Relaxed structures: Sc4RhPd2Ga

Films of Sc4RhPd2Ga with (10-10) faces were cut to different thicknesses. Each has the bulk's composition, and bare surfaces. Indices refer to the conventional cell of the ordered crystal (R-3m). On the cubic axes of the simpler crystal in which Ga and Rh aren't told apart, (10-10) is of the type {211}. The in-plane lattice was held at the bulk's, and all atoms relaxed.

The (10-10) surface of Sc4RhPd2Ga (R-3m), 4.0 Å film, relaxed in r2SCAN:
24
Lattice="4.6496 0 0 0 22.8349 0 0 0 15.6633" pbc="T T F"
Sc 2.325 15.979 6.449
Sc 2.325 4.878 6.518
Sc 2.325 21.973 6.455
Ga 2.325 19.053 6.584
Pd 2.325 2.103 6.738
Sc 2.325 10.189 6.658
Rh 2.325 7.625 6.906
Pd 2.325 13.243 6.946
Pd 0 20.674 7.404
Ga 0 3.806 7.832
Sc 0 6.767 7.784
Rh 0 15.223 7.832
Sc 0 17.933 7.76
Sc 0 0.845 7.88
Sc 0 12.514 7.903
Pd 0 9.773 8.259
Pd 2.325 17.204 8.717
Rh 2.325 22.822 8.757
Pd 2.325 5.508 8.925
Sc 2.325 20.257 9.006
Sc 2.325 2.734 9.145
Ga 2.325 11.393 9.08
Sc 2.325 8.474 9.208
Sc 2.325 14.468 9.214

The (10-10) surface of Sc4RhPd2Ga (R-3m), 4.0 Å film, relaxed in PBEsol:
24
Lattice="4.6129 0 0 0 22.6357 0 0 0 15.6633" pbc="T T F"
Sc 2.306 15.826 6.447
Sc 2.306 4.837 6.483
Sc 2.306 21.805 6.483
Sc 2.306 10.119 6.641
Ga 2.306 18.907 6.593
Pd 2.306 2.103 6.786
Rh 2.306 7.564 6.882
Pd 2.306 13.134 6.971
Pd 0 20.518 7.437
Ga 0 3.773 7.832
Sc 0 6.708 7.754
Rh 0 15.09 7.832
Sc 0 17.785 7.753
Sc 0 0.837 7.909
Sc 0 12.396 7.91
Pd 0 9.663 8.226
Pd 2.306 17.047 8.692
Rh 2.306 22.617 8.781
Pd 2.306 5.442 8.877
Sc 2.306 20.062 9.022
Ga 2.306 11.274 9.071
Sc 2.306 2.708 9.18
Sc 2.306 8.376 9.18
Sc 2.306 14.355 9.216

The (10-10) surface of Sc4RhPd2Ga (R-3m), 5.3 Å film, relaxed in r2SCAN:
32
Lattice="4.6496 0 0 0 22.8349 0 0 0 16.995" pbc="T T F"
Sc 2.325 4.959 6.394
Sc 2.325 21.845 6.542
Sc 2.325 10.299 6.638
Ga 2.325 19.021 6.623
Pd 2.325 2.029 6.719
Sc 2.325 15.964 6.709
Rh 2.325 7.599 6.804
Pd 2.325 13.186 6.894
Ga 0 3.943 7.602
Sc 0 1.017 7.67
Sc 0 6.883 7.674
Sc 0 18.003 7.749
Sc 0 12.442 7.822
Pd 0 20.865 7.786
Pd 0 9.711 7.989
Rh 0 15.366 8.07
Rh 2.325 22.692 8.925
Pd 2.325 5.512 9.006
Sc 2.325 2.782 9.173
Pd 2.325 17.194 9.209
Sc 2.325 20.055 9.246
Sc 2.325 8.34 9.321
Sc 2.325 14.206 9.325
Ga 2.325 11.28 9.393
Pd 0 2.037 10.101
Rh 0 7.624 10.191
Pd 0 13.195 10.276
Sc 0 22.094 10.286
Sc 0 4.924 10.357
Ga 0 19.037 10.372
Sc 0 16.213 10.453
Sc 0 10.264 10.601

The (10-10) surface of Sc4RhPd2Ga (R-3m), 5.3 Å film, relaxed in PBEsol:
32
Lattice="4.6129 0 0 0 22.6357 0 0 0 16.995" pbc="T T F"
Sc 2.306 4.909 6.409
Sc 2.306 10.194 6.624
Ga 2.306 18.875 6.64
Sc 2.306 21.684 6.552
Pd 2.306 2.036 6.744
Sc 2.306 15.814 6.71
Rh 2.306 7.539 6.821
Pd 2.306 13.063 6.909
Sc 0 1.002 7.679
Ga 0 3.898 7.651
Sc 0 6.807 7.689
Sc 0 12.322 7.81
Sc 0 17.834 7.757
Pd 0 20.688 7.802
Pd 0 9.612 7.995
Rh 0 15.218 8.065
Rh 2.306 22.508 8.929
Pd 2.306 5.478 9
Sc 2.306 2.769 9.185
Pd 2.306 17.038 9.193
Sc 2.306 19.893 9.238
Sc 2.306 8.283 9.306
Ga 2.306 11.192 9.344
Sc 2.306 14.088 9.316
Pd 0 2.027 10.086
Rh 0 7.552 10.174
Pd 0 13.055 10.251
Sc 0 21.912 10.285
Sc 0 4.897 10.371
Sc 0 16.042 10.443
Ga 0 18.851 10.355
Sc 0 10.182 10.586

The (10-10) surface of Sc4RhPd2Ga (R-3m), 6.7 Å film, relaxed in r2SCAN:
40
Lattice="4.6496 0 0 0 22.8349 0 0 0 18.3266" pbc="T T F"
Sc 2.325 4.926 6.445
Sc 2.325 10.266 6.535
Sc 2.325 16.012 6.52
Ga 2.325 18.965 6.601
Sc 2.325 21.882 6.644
Pd 2.325 1.92 6.763
Rh 2.325 7.495 6.84
Pd 2.325 13.167 6.762
Ga 0 3.857 7.574
Sc 0 12.468 7.72
Pd 0 20.839 7.711
Sc 0 6.792 7.757
Sc 0 17.962 7.833
Sc 0 0.958 7.897
Rh 0 15.325 7.866
Pd 0 9.724 7.985
Sc 2.325 2.829 9.126
Pd 2.325 17.195 9.107
Rh 2.325 0 9.163
Pd 2.325 5.639 9.22
Sc 2.325 8.503 9.175
Ga 2.325 11.417 9.163
Sc 2.325 14.332 9.151
Sc 2.325 20.006 9.201
Pd 0 13.111 10.342
Sc 0 21.877 10.43
Sc 0 4.873 10.494
Rh 0 7.51 10.461
Pd 0 1.996 10.615
Sc 0 10.367 10.607
Sc 0 16.043 10.57
Ga 0 18.978 10.753
Rh 2.325 15.34 11.486
Pd 2.325 9.668 11.565
Pd 2.325 20.915 11.563
Sc 2.325 0.953 11.682
Ga 2.325 3.87 11.726
Sc 2.325 6.823 11.807
Sc 2.325 12.569 11.792
Sc 2.325 17.908 11.882

The (10-10) surface of Sc4RhPd2Ga (R-3m), 6.7 Å film, relaxed in PBEsol:
40
Lattice="4.6129 0 0 0 22.6357 0 0 0 18.3266" pbc="T T F"
Sc 2.306 4.88 6.463
Sc 2.306 10.172 6.545
Sc 2.306 15.86 6.541
Ga 2.306 18.812 6.595
Sc 2.306 21.724 6.647
Pd 2.306 1.936 6.794
Pd 2.306 13.048 6.785
Rh 2.306 7.436 6.855
Ga 0 3.817 7.605
Sc 0 12.35 7.735
Pd 0 20.656 7.707
Sc 0 6.723 7.771
Sc 0 17.8 7.831
Sc 0 0.946 7.911
Rh 0 15.185 7.878
Pd 0 9.622 7.989
Pd 2.306 17.046 9.112
Rh 2.306 0 9.163
Sc 2.306 2.797 9.153
Pd 2.306 5.59 9.214
Sc 2.306 8.43 9.173
Ga 2.306 11.318 9.163
Sc 2.306 14.206 9.153
Sc 2.306 19.839 9.173
Pd 0 13.014 10.338
Rh 0 7.451 10.448
Sc 0 21.69 10.415
Sc 0 4.836 10.495
Pd 0 1.979 10.62
Sc 0 10.285 10.592
Sc 0 15.912 10.555
Ga 0 18.818 10.721
Pd 2.306 9.588 11.542
Rh 2.306 15.199 11.471
Pd 2.306 20.699 11.533
Sc 2.306 0.912 11.68
Ga 2.306 3.824 11.731
Sc 2.306 6.776 11.786
Sc 2.306 12.463 11.781
Sc 2.306 17.756 11.864
